Relaxed structures: Cs2AuMnBr6

Films of Cs2AuMnBr6 with (100) faces were cut to different thicknesses. Each has the bulk's composition, and bare surfaces. Indices refer to the conventional cell of the ordered crystal (I4/mmm). The in-plane lattice was held at the bulk's, and all atoms relaxed.

Cs2AuMnBr6 (I4/mmm), spin-polarized, relaxed in PBEsol:
{"group": "I4/mmm", "cell": {"a": 7.721, "c": 10.641}, "sites": [["Au", "2b", 0, 0, 0.5], ["Br", "4e", 0, 0, 0.2693], ["Br", "8h", 0.2224, 0.2224, 0], ["Cs", "4d", 0, 0.5, 0.25], ["Mn", "2a", 0, 0, 0]]}

The (100) surface of Cs2AuMnBr6 (I4/mmm), 3.9 Å film, spin-polarized, relaxed in HSE06:
10
Lattice="8.0763 0 0 0 10.9967 0 0 0 16.4326" pbc="T T F"
Br 2.315 5.498 6.496
Br 5.761 5.498 6.496
Au 4.038 0 8.216
Br 4.038 2.394 8.216
Cs 0 3.198 8.216
Mn 4.038 5.498 8.216
Cs 0 7.798 8.216
Br 4.038 8.603 8.216
Br 2.315 5.498 9.936
Br 5.761 5.498 9.936

The (100) surface of Cs2AuMnBr6 (I4/mmm), 3.9 Å film, spin-polarized, relaxed in PBEsol:
10
Lattice="7.7208 0 0 0 10.64 0 0 0 16.4326" pbc="T T F"
Br 2.17 5.32 6.512
Br 5.551 5.32 6.512
Au 3.86 0 8.216
Br 3.86 2.377 8.216
Cs 0 3.036 8.216
Mn 3.86 5.32 8.216
Cs 0 7.604 8.216
Br 3.86 8.263 8.216
Br 2.17 5.32 9.92
Br 5.551 5.32 9.92

The (100) surface of Cs2AuMnBr6 (I4/mmm), 3.9 Å film, spin-polarized, relaxed in r2SCAN:
10
Lattice="7.9012 0 0 0 10.8373 0 0 0 16.4326" pbc="T T F"
Br 2.232 5.419 6.494
Br 5.669 5.419 6.494
Au 3.951 0 8.216
Br 3.951 2.393 8.216
Cs 0 3.083 8.216
Mn 3.951 5.419 8.216
Cs 0 7.754 8.216
Br 3.951 8.445 8.216
Br 2.232 5.419 9.939
Br 5.669 5.419 9.939

The (100) surface of Cs2AuMnBr6 (I4/mmm), 7.7 Å film, spin-polarized, relaxed in HSE06:
20
Lattice="8.0763 0 0 0 10.9967 0 0 0 20.295" pbc="T T F"
Br 2.276 5.498 6.447
Br 5.8 5.498 6.447
Au 4.038 0 8.065
Br 4.038 2.41 8.081
Mn 4.038 5.498 8.09
Br 4.038 8.587 8.081
Cs 0 2.998 8.37
Cs 0 7.999 8.37
Br 2.354 5.498 9.886
Br 5.722 5.498 9.886
Br 1.684 0 10.409
Br 6.393 0 10.409
Cs 4.038 2.501 11.925
Cs 4.038 8.496 11.925
Mn 0 0 12.204
Br 0 3.088 12.214
Au 0 5.498 12.23
Br 0 7.908 12.214
Br 1.762 0 13.848
Br 6.314 0 13.848

The (100) surface of Cs2AuMnBr6 (I4/mmm), 7.7 Å film, spin-polarized, relaxed in PBEsol:
20
Lattice="7.7208 0 0 0 10.64 0 0 0 20.295" pbc="T T F"
Br 2.112 5.32 6.565
Br 5.608 5.32 6.565
Br 3.86 2.403 8.078
Br 3.86 8.237 8.078
Au 3.86 0 8.213
Mn 3.86 5.32 8.176
Cs 0 2.864 8.421
Cs 0 7.776 8.421
Br 2.203 5.32 9.974
Br 5.518 5.32 9.974
Br 1.657 0 10.321
Br 6.063 0 10.321
Cs 3.86 2.456 11.874
Cs 3.86 8.184 11.874
Mn 0 0 12.119
Au 0 5.32 12.082
Br 0 2.917 12.217
Br 0 7.723 12.217
Br 1.748 0 13.73
Br 5.973 0 13.73

The (100) surface of Cs2AuMnBr6 (I4/mmm), 7.7 Å film, spin-polarized, relaxed in r2SCAN:
20
Lattice="7.9012 0 0 0 10.8373 0 0 0 20.295" pbc="T T F"
Br 2.183 5.419 6.481
Br 5.718 5.419 6.481
Au 3.951 0 8.138
Br 3.951 2.416 8.087
Mn 3.951 5.419 8.119
Br 3.951 8.421 8.087
Cs 0 2.908 8.363
Cs 0 7.929 8.363
Br 2.265 5.419 9.93
Br 5.636 5.419 9.93
Br 1.686 0 10.365
Br 6.215 0 10.365
Cs 3.951 2.51 11.932
Cs 3.951 8.327 11.932
Mn 0 0 12.176
Br 0 3.002 12.208
Au 0 5.419 12.157
Br 0 7.835 12.208
Br 1.768 0 13.814
Br 6.134 0 13.814

The (100) surface of Cs2AuMnBr6 (I4/mmm), 11.6 Å film, spin-polarized, relaxed in HSE06:
30
Lattice="8.0763 0 0 0 10.9967 0 0 0 24.1574" pbc="T T F"
Br 2.279 5.498 6.333
Br 5.797 5.498 6.333
Au 4.038 0 8.003
Br 4.038 2.411 8.025
Mn 4.038 5.498 7.98
Br 4.038 8.585 8.025
Cs 0 2.985 8.228
Cs 0 8.012 8.228
Br 2.344 5.498 9.771
Br 5.732 5.498 9.771
Br 1.718 0 10.35
Br 6.358 0 10.35
Mn 0 0 12.079
Cs 4.038 2.721 12.079
Br 0 3.067 12.079
Au 0 5.498 12.079
Br 0 7.929 12.079
Cs 4.038 8.276 12.079
Br 1.718 0 13.808
Br 6.358 0 13.808
Br 2.344 5.498 14.386
Br 5.732 5.498 14.386
Cs 0 2.985 15.929
Cs 0 8.012 15.929
Br 4.038 2.411 16.132
Br 4.038 8.585 16.132
Au 4.038 0 16.154
Mn 4.038 5.498 16.177
Br 2.279 5.498 17.825
Br 5.797 5.498 17.825

The (100) surface of Cs2AuMnBr6 (I4/mmm), 11.6 Å film, spin-polarized, relaxed in PBEsol:
30
Lattice="7.7208 0 0 0 10.64 0 0 0 24.1574" pbc="T T F"
Br 2.117 5.32 6.543
Br 5.603 5.32 6.543
Br 3.86 2.405 8.091
Br 3.86 8.235 8.091
Au 3.86 0 8.208
Mn 3.86 5.32 8.161
Cs 0 2.848 8.357
Cs 0 7.792 8.357
Br 2.189 5.32 9.954
Br 5.532 5.32 9.954
Br 1.704 0 10.362
Br 6.017 0 10.362
Mn 0 0 12.079
Cs 3.86 2.634 12.079
Br 0 2.873 12.079
Au 0 5.32 12.079
Br 0 7.767 12.079
Cs 3.86 8.006 12.079
Br 1.704 0 13.796
Br 6.017 0 13.796
Br 2.189 5.32 14.203
Br 5.532 5.32 14.203
Cs 0 2.848 15.8
Cs 0 7.792 15.8
Au 3.86 0 15.949
Mn 3.86 5.32 15.996
Br 3.86 2.405 16.066
Br 3.86 8.235 16.066
Br 2.117 5.32 17.614
Br 5.603 5.32 17.614

The (100) surface of Cs2AuMnBr6 (I4/mmm), 11.6 Å film, spin-polarized, relaxed in r2SCAN:
30
Lattice="7.9012 0 0 0 10.8373 0 0 0 24.1574" pbc="T T F"
Br 2.186 5.419 6.415
Br 5.715 5.419 6.415
Au 3.951 0 8.093
Br 3.951 2.418 8.061
Mn 3.951 5.419 8.059
Br 3.951 8.419 8.061
Cs 0 2.894 8.266
Cs 0 7.943 8.266
Br 2.254 5.419 9.867
Br 5.647 5.419 9.867
Br 1.726 0 10.343
Br 6.175 0 10.343
Mn 0 0 12.079
Cs 3.951 2.689 12.079
Br 0 2.969 12.079
Au 0 5.419 12.079
Br 0 7.869 12.079
Cs 3.951 8.148 12.079
Br 1.726 0 13.815
Br 6.175 0 13.815
Br 2.254 5.419 14.291
Br 5.647 5.419 14.291
Cs 0 2.894 15.892
Cs 0 7.943 15.892
Au 3.951 0 16.064
Br 3.951 2.418 16.096
Mn 3.951 5.419 16.099
Br 3.951 8.419 16.096
Br 2.186 5.419 17.742
Br 5.715 5.419 17.742

The (100) surface of Cs2AuMnBr6 (I4/mmm), 15.4 Å film, spin-polarized, relaxed in HSE06:
40
Lattice="8.0763 0 0 0 10.9967 0 0 0 28.0197" pbc="T T F"
Br 2.279 5.498 6.248
Br 5.797 5.498 6.248
Au 4.038 0 7.92
Br 4.038 2.411 7.939
Mn 4.038 5.498 7.894
Br 4.038 8.586 7.939
Cs 0 2.986 8.156
Cs 0 8.011 8.156
Br 2.345 5.498 9.685
Br 5.731 5.498 9.685
Br 1.715 0 10.25
Br 6.361 0 10.25
Mn 0 0 11.982
Cs 4.038 2.736 11.956
Br 0 3.066 12.004
Au 0 5.498 12.004
Br 0 7.93 12.004
Cs 4.038 8.261 11.956
Br 1.727 0 13.706
Br 6.349 0 13.706
Br 2.311 5.498 14.314
Br 5.765 5.498 14.314
Au 4.038 0 16.015
Br 4.038 2.432 16.016
Mn 4.038 5.498 16.037
Br 4.038 8.565 16.016
Cs 0 2.763 16.064
Cs 0 8.234 16.064
Br 2.323 5.498 17.77
Br 5.753 5.498 17.77
Br 1.693 0 18.334
Br 6.383 0 18.334
Cs 4.038 2.512 19.864
Cs 4.038 8.484 19.864
Mn 0 0 20.126
Br 0 3.087 20.081
Au 0 5.498 20.1
Br 0 7.909 20.081
Br 1.759 0 21.772
Br 6.318 0 21.772

The (100) surface of Cs2AuMnBr6 (I4/mmm), 15.4 Å film, spin-polarized, relaxed in PBEsol:
40
Lattice="7.7208 0 0 0 10.64 0 0 0 28.0197" pbc="T T F"
Br 2.116 5.32 6.542
Br 5.605 5.32 6.542
Br 3.86 2.405 8.087
Br 3.86 8.235 8.087
Au 3.86 0 8.211
Mn 3.86 5.32 8.159
Cs 0 2.849 8.366
Cs 0 7.791 8.366
Br 2.189 5.32 9.953
Br 5.532 5.32 9.953
Br 1.701 0 10.354
Br 6.02 0 10.354
Cs 3.86 2.647 12.049
Cs 3.86 7.993 12.049
Mn 0 0 12.076
Br 0 2.871 12.093
Au 0 5.32 12.076
Br 0 7.769 12.093
Br 1.717 0 13.788
Br 6.004 0 13.788
Br 2.144 5.32 14.232
Br 5.577 5.32 14.232
Au 3.86 0 15.944
Br 3.86 2.449 15.927
Mn 3.86 5.32 15.944
Br 3.86 8.191 15.927
Cs 0 2.673 15.97
Cs 0 7.967 15.97
Br 2.159 5.32 17.665
Br 5.562 5.32 17.665
Br 1.672 0 18.067
Br 6.049 0 18.067
Cs 3.86 2.471 19.653
Cs 3.86 8.169 19.653
Au 0 5.32 19.809
Mn 0 0 19.861
Br 0 2.915 19.933
Br 0 7.725 19.933
Br 1.744 0 21.478
Br 5.977 0 21.478

The (100) surface of Cs2AuMnBr6 (I4/mmm), 15.4 Å film, spin-polarized, relaxed in r2SCAN:
40
Lattice="7.9012 0 0 0 10.8373 0 0 0 28.0197" pbc="T T F"
Br 2.185 5.419 6.37
Br 5.716 5.419 6.37
Au 3.951 0 8.049
Br 3.951 2.419 8.012
Mn 3.951 5.419 8.012
Br 3.951 8.419 8.012
Cs 0 2.897 8.227
Cs 0 7.94 8.227
Br 2.253 5.419 9.821
Br 5.648 5.419 9.821
Br 1.725 0 10.289
Br 6.177 0 10.289
Mn 0 0 12.029
Cs 3.951 2.7 12.005
Br 0 2.966 12.043
Au 0 5.419 12.033
Br 0 7.872 12.043
Cs 3.951 8.137 12.005
Br 1.737 0 13.762
Br 6.165 0 13.762
Br 2.214 5.419 14.258
Br 5.687 5.419 14.258
Au 3.951 0 15.986
Br 3.951 2.453 15.977
Cs 0 2.718 16.014
Mn 3.951 5.419 15.991
Cs 0 8.119 16.014
Br 3.951 8.384 15.977
Br 2.226 5.419 17.731
Br 5.675 5.419 17.731
Br 1.697 0 18.199
Br 6.204 0 18.199
Cs 3.951 2.522 19.793
Cs 3.951 8.316 19.793
Mn 0 0 20.008
Br 0 3 20.008
Au 0 5.419 19.97
Br 0 7.837 20.008
Br 1.766 0 21.65
Br 6.136 0 21.65
